Relaxed structures: TaNb2Mo5

In TaNb2Mo5, every Nb atom was replaced by Ti, V, Zr or W. Each began in the structure of TaNb2Mo5, and the atoms and the lattice relaxed within its symmetry.

TaNb2Mo5 (I4/mmm), relaxed in rMS-RPBEl (VASP):
{"group": "I4/mmm", "cell": {"a": 4.522, "c": 12.79}, "sites": [["Mo", "2b", 0, 0, 0.5], ["Mo", "8g", 0, 0.5, 0.1237], ["Nb", "4e", 0, 0, 0.2492], ["Ta", "2a", 0, 0, 0]]}

TaNb2Mo5 (I4/mmm), relaxed in HISS (our DFT code):
{"group": "I4/mmm", "cell": {"a": 4.502, "c": 12.727}, "sites": [["Mo", "2b", 0, 0, 0.5], ["Mo", "8g", 0, 0.5, 0.1235], ["Nb", "4e", 0, 0, 0.2484], ["Ta", "2a", 0, 0, 0]]}

TaTi2Mo5 (I4/mmm), relaxed in r2SCAN (our DFT code):
{"group": "I4/mmm", "cell": {"a": 4.471, "c": 12.716}, "sites": [["Mo", "2b", 0, 0, 0.5], ["Mo", "8g", 0, 0.5, 0.1238], ["Ta", "2a", 0, 0, 0], ["Ti", "4e", 0, 0, 0.2484]]}

TaTi2Mo5 (I4/mmm), relaxed in PBEsol (our DFT code):
{"group": "I4/mmm", "cell": {"a": 4.441, "c": 12.598}, "sites": [["Mo", "2b", 0, 0, 0.5], ["Mo", "8g", 0, 0.5, 0.1245], ["Ta", "2a", 0, 0, 0], ["Ti", "4e", 0, 0, 0.2491]]}

TaTi2Mo5 (I4/mmm), relaxed in rMS-RPBEl (VASP):
{"group": "I4/mmm", "cell": {"a": 4.473, "c": 12.719}, "sites": [["Mo", "2b", 0, 0, 0.5], ["Mo", "8g", 0, 0.5, 0.1235], ["Ta", "2a", 0, 0, 0], ["Ti", "4e", 0, 0, 0.249]]}

TaTi2Mo5 (I4/mmm), relaxed in r2SCAN+SOC (our DFT code):
{"group": "I4/mmm", "cell": {"a": 4.471, "c": 12.718}, "sites": [["Mo", "2b", 0, 0, 0.5], ["Mo", "8g", 0, 0.5, 0.1237], ["Ta", "2a", 0, 0, 0], ["Ti", "4e", 0, 0, 0.2484]]}

TaTi2Mo5 (I4/mmm), relaxed in HSE06 (our DFT code):
{"group": "I4/mmm", "cell": {"a": 4.439, "c": 12.771}, "sites": [["Mo", "2b", 0, 0, 0.5], ["Mo", "8g", 0, 0.5, 0.1231], ["Ta", "2a", 0, 0, 0], ["Ti", "4e", 0, 0, 0.2468]]}

TaTi2Mo5 (I4/mmm), relaxed in HISS (our DFT code):
{"group": "I4/mmm", "cell": {"a": 4.429, "c": 12.776}, "sites": [["Mo", "2b", 0, 0, 0.5], ["Mo", "8g", 0, 0.5, 0.1227], ["Ta", "2a", 0, 0, 0], ["Ti", "4e", 0, 0, 0.2459]]}

TaV2Mo5 (I4/mmm), relaxed in r2SCAN (our DFT code):
{"group": "I4/mmm", "cell": {"a": 4.422, "c": 12.475}, "sites": [["Mo", "2b", 0, 0, 0.5], ["Mo", "8g", 0, 0.5, 0.1287], ["Ta", "2a", 0, 0, 0], ["V", "4e", 0, 0, 0.2487]]}

TaV2Mo5 (I4/mmm), relaxed in PBEsol (our DFT code):
{"group": "I4/mmm", "cell": {"a": 4.391, "c": 12.397}, "sites": [["Mo", "2b", 0, 0, 0.5], ["Mo", "8g", 0, 0.5, 0.1288], ["Ta", "2a", 0, 0, 0], ["V", "4e", 0, 0, 0.249]]}

TaV2Mo5 (I4/mmm), relaxed in rMS-RPBEl (VASP):
{"group": "I4/mmm", "cell": {"a": 4.423, "c": 12.473}, "sites": [["Mo", "2b", 0, 0, 0.5], ["Mo", "8g", 0, 0.5, 0.1286], ["Ta", "2a", 0, 0, 0], ["V", "4e", 0, 0, 0.2491]]}

TaV2Mo5 (I4/mmm), relaxed in r2SCAN+SOC (our DFT code):
{"group": "I4/mmm", "cell": {"a": 4.421, "c": 12.476}, "sites": [["Mo", "2b", 0, 0, 0.5], ["Mo", "8g", 0, 0.5, 0.1287], ["Ta", "2a", 0, 0, 0], ["V", "4e", 0, 0, 0.2487]]}

TaV2Mo5 (I4/mmm), relaxed in HSE06 (our DFT code):
{"group": "I4/mmm", "cell": {"a": 4.4, "c": 12.42}, "sites": [["Mo", "2b", 0, 0, 0.5], ["Mo", "8g", 0, 0.5, 0.129], ["Ta", "2a", 0, 0, 0], ["V", "4e", 0, 0, 0.2486]]}

TaV2Mo5 (I4/mmm), relaxed in HISS (our DFT code):
{"group": "I4/mmm", "cell": {"a": 4.389, "c": 12.397}, "sites": [["Mo", "2b", 0, 0, 0.5], ["Mo", "8g", 0, 0.5, 0.1292], ["Ta", "2a", 0, 0, 0], ["V", "4e", 0, 0, 0.2482]]}

TaZr2Mo5 (I4/mmm), relaxed in PBEsol (our DFT code):
{"group": "I4/mmm", "cell": {"a": 4.539, "c": 13.064}, "sites": [["Mo", "2b", 0, 0, 0.5], ["Mo", "8g", 0, 0.5, 0.1182], ["Ta", "2a", 0, 0, 0], ["Zr", "4e", 0, 0, 0.2495]]}

TaZr2Mo5 (I4/mmm), relaxed in rMS-RPBEl (VASP):
{"group": "I4/mmm", "cell": {"a": 4.57, "c": 13.187}, "sites": [["Mo", "2b", 0, 0, 0.5], ["Mo", "8g", 0, 0.5, 0.1173], ["Ta", "2a", 0, 0, 0], ["Zr", "4e", 0, 0, 0.2492]]}

TaZr2Mo5 (I4/mmm), relaxed in r2SCAN+SOC (our DFT code):
{"group": "I4/mmm", "cell": {"a": 4.571, "c": 13.213}, "sites": [["Mo", "2b", 0, 0, 0.5], ["Mo", "8g", 0, 0.5, 0.1173], ["Ta", "2a", 0, 0, 0], ["Zr", "4e", 0, 0, 0.2489]]}

TaZr2Mo5 (I4/mmm), relaxed in HSE06 (our DFT code):
{"group": "I4/mmm", "cell": {"a": 4.545, "c": 13.223}, "sites": [["Mo", "2b", 0, 0, 0.5], ["Mo", "8g", 0, 0.5, 0.1167], ["Ta", "2a", 0, 0, 0], ["Zr", "4e", 0, 0, 0.2478]]}

TaZr2Mo5 (I4/mmm), relaxed in HISS (our DFT code):
{"group": "I4/mmm", "cell": {"a": 4.537, "c": 13.274}, "sites": [["Mo", "2b", 0, 0, 0.5], ["Mo", "8g", 0, 0.5, 0.1158], ["Ta", "2a", 0, 0, 0], ["Zr", "4e", 0, 0, 0.2464]]}

TaW2Mo5 (I4/mmm), relaxed in r2SCAN (our DFT code):
{"group": "I4/mmm", "cell": {"a": 4.481, "c": 12.711}, "sites": [["Mo", "2b", 0, 0, 0.5], ["Mo", "8g", 0, 0.5, 0.1262], ["Ta", "2a", 0, 0, 0], ["W", "4e", 0, 0, 0.2491]]}

TaW2Mo5 (I4/mmm), relaxed in PBEsol (our DFT code):
{"group": "I4/mmm", "cell": {"a": 4.454, "c": 12.636}, "sites": [["Mo", "2b", 0, 0, 0.5], ["Mo", "8g", 0, 0.5, 0.126], ["Ta", "2a", 0, 0, 0], ["W", "4e", 0, 0, 0.2492]]}

TaW2Mo5 (I4/mmm), relaxed in LDA (Quantum ESPRESSO):
{"group": "I4/mmm", "cell": {"a": 4.426, "c": 12.55}, "sites": [["Mo", "2b", 0, 0, 0.5], ["Mo", "8g", 0, 0.5, 0.1258], ["Ta", "2a", 0, 0, 0], ["W", "4e", 0, 0, 0.2492]]}

TaW2Mo5 (I4/mmm), relaxed in rMS-RPBEl (VASP):
{"group": "I4/mmm", "cell": {"a": 4.476, "c": 12.697}, "sites": [["Mo", "2b", 0, 0, 0.5], ["Mo", "8g", 0, 0.5, 0.1261], ["Ta", "2a", 0, 0, 0], ["W", "4e", 0, 0, 0.2492]]}

TaW2Mo5 (I4/mmm), relaxed in r2SCAN+SOC (our DFT code):
{"group": "I4/mmm", "cell": {"a": 4.481, "c": 12.71}, "sites": [["Mo", "2b", 0, 0, 0.5], ["Mo", "8g", 0, 0.5, 0.1261], ["Ta", "2a", 0, 0, 0], ["W", "4e", 0, 0, 0.2491]]}

TaW2Mo5 (I4/mmm), relaxed in HSE06 (our DFT code):
{"group": "I4/mmm", "cell": {"a": 4.47, "c": 12.645}, "sites": [["Mo", "2b", 0, 0, 0.5], ["Mo", "8g", 0, 0.5, 0.1261], ["Ta", "2a", 0, 0, 0], ["W", "4e", 0, 0, 0.2489]]}

TaW2Mo5 (I4/mmm), relaxed in HISS (our DFT code):
{"group": "I4/mmm", "cell": {"a": 4.46, "c": 12.63}, "sites": [["Mo", "2b", 0, 0, 0.5], ["Mo", "8g", 0, 0.5, 0.1261], ["Ta", "2a", 0, 0, 0], ["W", "4e", 0, 0, 0.2487]]}

TaV2Mo5 (I4/mmm), held on the lattice of TaNb2Mo5, relaxed in r2SCAN (our DFT code):
{"group": "I4/mmm", "cell": {"a": 4.527, "c": 12.809}, "sites": [["Mo", "2b", 0, 0, 0.5], ["Mo", "8g", 0, 0.5, 0.1281], ["Ta", "2a", 0, 0, 0], ["V", "4e", 0, 0, 0.2482]]}

TaV2Mo5 (I4/mmm), held on the lattice of TaNb2Mo5, relaxed in PBEsol (our DFT code):
{"group": "I4/mmm", "cell": {"a": 4.494, "c": 12.719}, "sites": [["Mo", "2b", 0, 0, 0.5], ["Mo", "8g", 0, 0.5, 0.1283], ["Ta", "2a", 0, 0, 0], ["V", "4e", 0, 0, 0.2486]]}

TaV2Mo5 (I4/mmm), held on the lattice of TaNb2Mo5, relaxed in rMS-RPBEl (VASP):
{"group": "I4/mmm", "cell": {"a": 4.522, "c": 12.79}, "sites": [["Mo", "2b", 0, 0, 0.5], ["Mo", "8g", 0, 0.5, 0.128], ["Ta", "2a", 0, 0, 0], ["V", "4e", 0, 0, 0.2487]]}

TaV2Mo5 (I4/mmm), held on the lattice of TaNb2Mo5, relaxed in r2SCAN+SOC (our DFT code):
{"group": "I4/mmm", "cell": {"a": 4.528, "c": 12.804}, "sites": [["Mo", "2b", 0, 0, 0.5], ["Mo", "8g", 0, 0.5, 0.1282], ["Ta", "2a", 0, 0, 0], ["V", "4e", 0, 0, 0.2483]]}

TaV2Mo5 (I4/mmm), held on the lattice of TaNb2Mo5, relaxed in HSE06 (our DFT code):
{"group": "I4/mmm", "cell": {"a": 4.507, "c": 12.75}, "sites": [["Mo", "2b", 0, 0, 0.5], ["Mo", "8g", 0, 0.5, 0.1286], ["Ta", "2a", 0, 0, 0], ["V", "4e", 0, 0, 0.2481]]}

TaV2Mo5 (I4/mmm), held on the lattice of TaNb2Mo5, relaxed in HISS (our DFT code):
{"group": "I4/mmm", "cell": {"a": 4.502, "c": 12.727}, "sites": [["Mo", "2b", 0, 0, 0.5], ["Mo", "8g", 0, 0.5, 0.1288], ["Ta", "2a", 0, 0, 0], ["V", "4e", 0, 0, 0.2475]]}
